Relaxed structures: TaCo2Al

In TaCo2Al, one Al atom in 8 was replaced by Hg or Pb. All runs used one cell of 32 atoms, in which the atoms and the lattice relaxed.

Hg substituting for Al in TaCo2Al (Fm-3m), 1 in 8, spin-polarized, relaxed in PBEsol:
{"group": "Fm-3m", "cell": {"a": 11.818}, "sites": [["Al", "4a", 0, 0, 0], ["Al", "24d", 0, 0.25, 0.25], ["Co", "32f", 0.124, 0.124, 0.124], ["Co", "32f", 0.1294, 0.1294, 0.3706], ["Hg", "4b", 0, 0, 0.5], ["Ta", "8c", 0.25, 0.25, 0.25], ["Ta", "24e", 0, 0, 0.2503]]}

Hg substituting for Al in TaCo2Al (Fm-3m), 1 in 8, spin-polarized, relaxed in r2SCAN:
{"group": "Fm-3m", "cell": {"a": 11.885}, "sites": [["Al", "4a", 0, 0, 0], ["Al", "24d", 0, 0.25, 0.25], ["Co", "32f", 0.1242, 0.1242, 0.1242], ["Co", "32f", 0.1292, 0.1292, 0.3708], ["Hg", "4b", 0, 0, 0.5], ["Ta", "8c", 0.25, 0.25, 0.25], ["Ta", "24e", 0, 0, 0.2501]]}

Pb substituting for Al in TaCo2Al (Fm-3m), 1 in 8, spin-polarized, relaxed in PBEsol:
{"group": "Fm-3m", "cell": {"a": 11.855}, "sites": [["Al", "4a", 0, 0, 0], ["Al", "24d", 0, 0.25, 0.25], ["Co", "32f", 0.1242, 0.1242, 0.1242], ["Co", "32f", 0.1291, 0.1291, 0.3709], ["Pb", "4b", 0, 0, 0.5], ["Ta", "8c", 0.25, 0.25, 0.25], ["Ta", "24e", 0, 0, 0.2473]]}

Pb substituting for Al in TaCo2Al (Fm-3m), 1 in 8, spin-polarized, relaxed in r2SCAN:
{"group": "Fm-3m", "cell": {"a": 11.927}, "sites": [["Al", "4a", 0, 0, 0], ["Al", "24d", 0, 0.25, 0.25], ["Co", "32f", 0.1244, 0.1244, 0.1244], ["Co", "32f", 0.1288, 0.1288, 0.3712], ["Pb", "4b", 0, 0, 0.5], ["Ta", "8c", 0.25, 0.25, 0.25], ["Ta", "24e", 0, 0, 0.2471]]}
